Relaxed structures: Sr4Hf3TiO11

In Sr4Hf3TiO11, every Sr atom was replaced by Ca or Ba. Each began in the structure of Sr4Hf3TiO11, and the atoms and the lattice relaxed within its symmetry.

Sr4Hf3TiO11 (Pm), relaxed in HSE06:
{"group": "Pm", "cell": {"a": 5.734, "b": 5.723, "c": 8.144, "beta": 90.64}, "sites": [["Hf", "1a", 0.4938, 0, 0.252], ["Hf", "1a", 0.5008, 0, 0.7479], ["Hf", "1b", 0.005, 0.5, 0.759], ["O", "1a", 0.4376, 0, 0.0002], ["O", "1a", 0.5694, 0, 0.4984], ["O", "1b", 0.0805, 0.5, 0.9987], ["O", "2c", 0.2442, 0.2542, 0.2804], ["O", "2c", 0.2488, 0.2503, 0.7043], ["O", "2c", 0.7517, 0.2514, 0.7881], ["O", "2c", 0.7605, 0.259, 0.2222], ["Sr", "1a", 0.0058, 0, 0.4914], ["Sr", "1a", 0.9953, 0, 0.01], ["Sr", "1b", 0.4762, 0.5, 0.494], ["Sr", "1b", 0.5105, 0.5, 0.0077], ["Ti", "1b", 0.9918, 0.5, 0.2506]]}

Ca4Hf3TiO11 (Pm), unstable to distortion according to a learned potential, relaxed in PBEsol:
{"group": "Pm", "cell": {"a": 5.563, "b": 5.625, "c": 7.958, "beta": 90.98}, "sites": [["Ca", "1a", 0.0219, 0, 0.9885], ["Ca", "1a", 0.9837, 0, 0.5144], ["Ca", "1b", 0.4713, 0.5, 0.991], ["Ca", "1b", 0.545, 0.5, 0.5081], ["Hf", "1a", 0.5025, 0, 0.2513], ["Hf", "1a", 0.5036, 0, 0.7492], ["Hf", "1b", 0.9978, 0.5, 0.2414], ["O", "1a", 0.3937, 0, 0.4994], ["O", "1a", 0.6097, 0, 0.0008], ["O", "1b", 0.8846, 0.5, 0.9965], ["O", "2c", 0.2408, 0.2565, 0.8011], ["O", "2c", 0.2508, 0.251, 0.1802], ["O", "2c", 0.7565, 0.2512, 0.3191], ["O", "2c", 0.7578, 0.2548, 0.6987], ["Ti", "1b", 0.9977, 0.5, 0.7612]]}

Ca4Hf3TiO11 (Pm), unstable to distortion according to a learned potential, relaxed in HSE06:
{"group": "Pm", "cell": {"a": 5.578, "b": 5.641, "c": 8.025, "beta": 90.89}, "sites": [["Ca", "1a", 0.0199, 0, 0.9886], ["Ca", "1a", 0.9833, 0, 0.5112], ["Ca", "1b", 0.4718, 0.5, 0.9927], ["Ca", "1b", 0.5454, 0.5, 0.5076], ["Hf", "1a", 0.5012, 0, 0.2517], ["Hf", "1a", 0.5063, 0, 0.7488], ["Hf", "1b", 0.9928, 0.5, 0.2376], ["O", "1a", 0.3968, 0, 0.5005], ["O", "1a", 0.6044, 0, 0.0005], ["O", "1b", 0.8804, 0.5, 0.0028], ["O", "2c", 0.242, 0.2574, 0.8006], ["O", "2c", 0.2497, 0.2511, 0.1855], ["O", "2c", 0.7548, 0.2501, 0.3187], ["O", "2c", 0.7601, 0.2546, 0.6992], ["Ti", "1b", 0.0077, 0.5, 0.7501]]}

Ba4Hf3TiO11 (P4mm), relaxed in PBEsol:
{"group": "P4mm", "cell": {"a": 5.806, "c": 8.293}, "sites": [["Ba", "2c", 0, 0.5, 0.0081], ["Ba", "2c", 0, 0.5, 0.4951], ["Hf", "1a", 0, 0, 0.2514], ["Hf", "1a", 0, 0, 0.749], ["Hf", "1b", 0.5, 0.5, 0.7583], ["O", "1a", 0, 0, 0.0006], ["O", "1a", 0, 0, 0.4986], ["O", "1b", 0.5, 0.5, 0.0032], ["O", "4d", 0.2513, 0.2513, 0.7465], ["O", "4d", 0.2571, 0.2571, 0.2509], ["Ti", "1b", 0.5, 0.5, 0.2429]]}

Ba4Hf3TiO11 (P4mm), relaxed in HSE06:
{"group": "P4mm", "cell": {"a": 5.821, "c": 8.366}, "sites": [["Ba", "2c", 0, 0.5, 0.0076], ["Ba", "2c", 0, 0.5, 0.4969], ["Hf", "1a", 0, 0, 0.2519], ["Hf", "1a", 0, 0, 0.7483], ["Hf", "1b", 0.5, 0.5, 0.7595], ["O", "1a", 0, 0, 0.0012], ["O", "1a", 0, 0, 0.4971], ["O", "1b", 0.5, 0.5, 0.9967], ["O", "4d", 0.2506, 0.2506, 0.7443], ["O", "4d", 0.2577, 0.2577, 0.2514], ["Ti", "1b", 0.5, 0.5, 0.2537]]}

Ca4Hf3TiO11 (Pm), held on the lattice of Sr4Hf3TiO11, relaxed in r2SCAN:
{"group": "Pm", "cell": {"a": 5.741, "b": 5.728, "c": 8.127, "beta": 90.57}, "sites": [["Ca", "1a", 0.0166, 0, 0.4881], ["Ca", "1a", 0.9842, 0, 0.0106], ["Ca", "1b", 0.4296, 0.5, 0.4915], ["Ca", "1b", 0.526, 0.5, 0.0073], ["Hf", "1a", 0.4915, 0, 0.2517], ["Hf", "1a", 0.5016, 0, 0.7487], ["Hf", "1b", 0.0059, 0.5, 0.766], ["O", "1a", 0.4027, 0, 0.9997], ["O", "1a", 0.6004, 0, 0.4998], ["O", "1b", 0.1183, 0.5, 0.0004], ["O", "2c", 0.2448, 0.2514, 0.2963], ["O", "2c", 0.2462, 0.2499, 0.6889], ["O", "2c", 0.753, 0.2506, 0.8145], ["O", "2c", 0.762, 0.2574, 0.1989], ["Ti", "1b", 0.988, 0.5, 0.239]]}

Ca4Hf3TiO11 (Pm), held on the lattice of Sr4Hf3TiO11, relaxed in PBEsol:
{"group": "Pm", "cell": {"a": 5.716, "b": 5.704, "c": 8.089, "beta": 90.61}, "sites": [["Ca", "1a", 0.0159, 0, 0.4867], ["Ca", "1a", 0.9823, 0, 0.0113], ["Ca", "1b", 0.43, 0.5, 0.4915], ["Ca", "1b", 0.5288, 0.5, 0.0084], ["Hf", "1a", 0.4939, 0, 0.2512], ["Hf", "1a", 0.5006, 0, 0.749], ["Hf", "1b", 0.0043, 0.5, 0.7648], ["O", "1a", 0.3992, 0, 0.9995], ["O", "1a", 0.6021, 0, 0.5], ["O", "1b", 0.1173, 0.5, 0.0032], ["O", "2c", 0.2436, 0.2522, 0.2968], ["O", "2c", 0.2455, 0.2505, 0.6882], ["O", "2c", 0.7527, 0.2505, 0.8171], ["O", "2c", 0.7619, 0.2571, 0.1978], ["Ti", "1b", 0.995, 0.5, 0.2345]]}

Ca4Hf3TiO11 (Pm), held on the lattice of Sr4Hf3TiO11, relaxed in HSE06:
{"group": "Pm", "cell": {"a": 5.734, "b": 5.723, "c": 8.145, "beta": 90.65}, "sites": [["Ca", "1a", 0.0168, 0, 0.4882], ["Ca", "1a", 0.9843, 0, 0.0119], ["Ca", "1b", 0.4287, 0.5, 0.4912], ["Ca", "1b", 0.5271, 0.5, 0.0074], ["Hf", "1a", 0.491, 0, 0.2519], ["Hf", "1a", 0.5019, 0, 0.7484], ["Hf", "1b", 0.0081, 0.5, 0.7678], ["O", "1a", 0.4038, 0, 0.9996], ["O", "1a", 0.5997, 0, 0.4996], ["O", "1b", 0.1211, 0.5, 0.9979], ["O", "2c", 0.2435, 0.2513, 0.2963], ["O", "2c", 0.2461, 0.2498, 0.6875], ["O", "2c", 0.7533, 0.2508, 0.8131], ["O", "2c", 0.7616, 0.258, 0.1997], ["Ti", "1b", 0.9853, 0.5, 0.2429]]}
